Relaxed structures: Nb2O5

In Nb2O5, every O atom was replaced by S or Se. Each began in the structure of Nb2O5, and the atoms and the lattice relaxed within its symmetry.

Nb2S5 (Fdd2), unstable to distortion according to a learned potential, relaxed in r2SCAN (doubtful: this method may have relaxed the cell to another structure than the given one):
{"group": "Fdd2", "cell": {"a": 10.261, "b": 21.865, "c": 8.301}, "sites": [["Nb", "16b", 0.0363, 0.0755, 0.0146], ["S", "8a", 0, 0, 0.8188], ["S", "16b", 0.0011, 0.1646, 0.8672], ["S", "16b", 0.1133, 0.4344, 0.6949]]}

Nb2Se5 (Fdd2), unstable to distortion according to a learned potential, relaxed in r2SCAN (doubtful: this method may have relaxed the cell to another structure than the given one):
{"group": "Fdd2", "cell": {"a": 10.437, "b": 22.337, "c": 8.557}, "sites": [["Nb", "16b", 0.0464, 0.0685, 0.0238], ["Se", "8a", 0, 0, 0.8043], ["Se", "16b", 0.0199, 0.1608, 0.872], ["Se", "16b", 0.1232, 0.1949, 0.4381]]}
